Trigonal Ag2NiSe2O6 from first principles

The starting structure is that of K2MnSe2O6 (R-3m), with Mn replaced by Ni, and K replaced by Ag.

Method
VASP relaxed the atoms and the lattice in PBE+U, with PBE PAW potentials (O, Ni_pv, Se, Ag), a 520 eV cutoff, Gaussian smearing of 0.05 eV, U = 6.2 eV on Ni d and 4×4×3 k-points along the computed cell's own vectors. r2SCAN was run once at that geometry, with no U, from the same starting spins. The spins are collinear and spin–orbit coupling is left out, so no moment has an orbital part. An atom's moment is the part within a sphere round it, so the atoms' moments needn't add up to the cell's. In a test, such moments on V to Ni lay typically 0.2 to 0.4 μB from measured ordered moments. In a test, a search of spin orders like the one below ended with antiparallel spins for three in four known antiferromagnets, and with parallel ones for seven in eight ferromagnets.

Computing times, on virtual CPUs of a shared server
Method | k-points | Work | Runs | Total CPU time
PBE+U (VASP) | 4×4×3 | 1 cell of 22 atoms, relaxed | 8 | 3.5 h
r2SCAN (VASP) | 4×4×3 | 1 cell of 22 atoms, fixed geometry | 1 | 73 min
A total includes any relaxation, mostly from another method's geometry, and further runs for band edges, spin states, other properties or references, whose cells and meshes can differ.

A machine-learned potential finds that the relaxed structure, once disturbed, distorts and gains about 58 meV per atom or more. The PBE+U formation energy is against the pure elements, each relaxed by the same method but with no U on Ni. It includes the fitted corrections of Wang et al. (2021) that the Materials Project uses: −0.687 eV for each O and −2.541 eV for each Ni. In a test on known compounds, such values lay typically 0.05 eV per atom from measured enthalpies, and over 0.18 in one case of ten. It doesn't show whether the crystal is stable against other compounds.

Structure
The crystal is trigonal (R-3m). Its 22-atom cell in JSON:
{"lattice_angstrom": [[-2.7663, -4.7914, 0.0], [2.7663, -1.5971, -5.6735], [5.5327, -3.1943, 5.6735]], "species": ["O", "O", "O", "O", "O", "O", "O", "O", "O", "O", "O", "O", "Ni", "Ni", "Se", "Se", "Se", "Se", "Ag", "Ag", "Ag", "Ag"], "fractional": [[0.5, 0.4867, 0.2527], [0.254, 0.2407, 0.0066], [0.746, 0.2407, 0.0066], [0.5, 0.5133, 0.7473], [0.254, 0.7593, 0.9934], [0.746, 0.7593, 0.9934], [0.0, 0.9867, 0.7527], [0.754, 0.7407, 0.5066], [0.246, 0.7407, 0.5066], [0.0, 0.0133, 0.2473], [0.754, 0.2593, 0.4934], [0.246, 0.2593, 0.4934], [0.0, 0.0, 0.0], [0.5, 0.5, 0.5], [0.5, 0.2374, 0.1313], [0.5, 0.7626, 0.8687], [0.0, 0.7374, 0.6313], [0.0, 0.2626, 0.3687], [0.0, 0.6121, 0.1939], [0.0, 0.3879, 0.8061], [0.5, 0.1121, 0.6939], [0.5, 0.8879, 0.3061]]}

Spin moments in μB, in the same order of atoms:
PBE+U: −0.02 0.02 0.02 −0.02 0.02 0.02 0.02 −0.02 −0.02 0.02 −0.02 −0.02 1.79 −1.79 0.00 0.00 0.00 0.00 0.00 0.00 0.00 0.00
r2SCAN: −0.04 0.04 0.04 −0.04 0.04 0.04 0.04 −0.04 −0.04 0.04 −0.04 −0.04 1.68 −1.68 0.00 0.00 0.00 0.00 0.00 0.00 0.00 0.00

Results
Net spin moment of the 22-atom cell: PBE+U gives 0.00 μB, r2SCAN gives 0.00 μB
Formation energy: PBE+U gives −0.979 eV/atom
Volume: PBE+U gives 13.67 Å³ per atom

In PBE+U the state given has antiparallel spins that cancel, and a gap at the computed k-points. Its spins started with sizes of 3 μB on Ni. The cell was doubled to hold this order. The crystal was first relaxed from a start with parallel spins, and two other patterns of signs were then tried at that geometry. The lower lay 6 meV per atom of Ni below the first state, so it was relaxed in its turn and is the one given. The first had parallel spins, with a net moment of 4.00 μB for this cell. So small a difference leaves the true order open. The relaxation kept the symmetry of the atoms and their starting spins. Any distortions of under 0.02 Å were then averaged out.